Relaxed structures: ScInN2

In ScInN2, every Sc atom was replaced by Al, Ga or Y. Each began in the structure of ScInN2, and the atoms and the lattice relaxed within its symmetry.

ScInN2 (Cmmm), relaxed in PBEsol (VASP):
{"group": "Cmmm", "cell": {"a": 6.467, "b": 12.894, "c": 4.569}, "sites": [["In", "4h", 0.2472, 0.5, 0.5], ["In", "4i", 0, 0.1256, 0], ["N", "4e", 0.25, 0.25, 0], ["N", "4g", 0.2404, 0.5, 0], ["N", "4j", 0, 0.1268, 0.5], ["N", "4j", 0, 0.3668, 0.5], ["Sc", "4f", 0.25, 0.25, 0.5], ["Sc", "4i", 0, 0.3729, 0]]}

AlInN2 (Cmmm), unstable to distortion according to a learned potential, relaxed in PBEsol (VASP):
{"group": "Cmmm", "cell": {"a": 6.163, "b": 12.357, "c": 4.423}, "sites": [["Al", "4f", 0.25, 0.25, 0.5], ["Al", "4i", 0, 0.3674, 0], ["In", "4h", 0.2401, 0.5, 0.5], ["In", "4i", 0, 0.1249, 0], ["N", "4e", 0.25, 0.25, 0], ["N", "4g", 0.2155, 0.5, 0], ["N", "4j", 0, 0.135, 0.5], ["N", "4j", 0, 0.3577, 0.5]]}

GaInN2 (Cmmm), unstable to distortion according to a learned potential, relaxed in PBEsol (VASP):
{"group": "Cmmm", "cell": {"a": 6.274, "b": 12.548, "c": 4.491}, "sites": [["Ga", "4f", 0.25, 0.25, 0.5], ["Ga", "4i", 0, 0.371, 0], ["In", "4h", 0.2423, 0.5, 0.5], ["In", "4i", 0, 0.1272, 0], ["N", "4e", 0.25, 0.25, 0], ["N", "4g", 0.2245, 0.5, 0], ["N", "4j", 0, 0.1311, 0.5], ["N", "4j", 0, 0.3614, 0.5]]}

AlInN2 (Cmmm), held on the lattice of ScInN2, relaxed in PBEsol (VASP):
{"group": "Cmmm", "cell": {"a": 6.467, "b": 12.894, "c": 4.569}, "sites": [["Al", "4f", 0.25, 0.25, 0.5], ["Al", "4i", 0, 0.3708, 0], ["In", "4h", 0.2412, 0.5, 0.5], ["In", "4i", 0, 0.1285, 0], ["N", "4e", 0.25, 0.25, 0], ["N", "4g", 0.2149, 0.5, 0], ["N", "4j", 0, 0.135, 0.5], ["N", "4j", 0, 0.3578, 0.5]]}
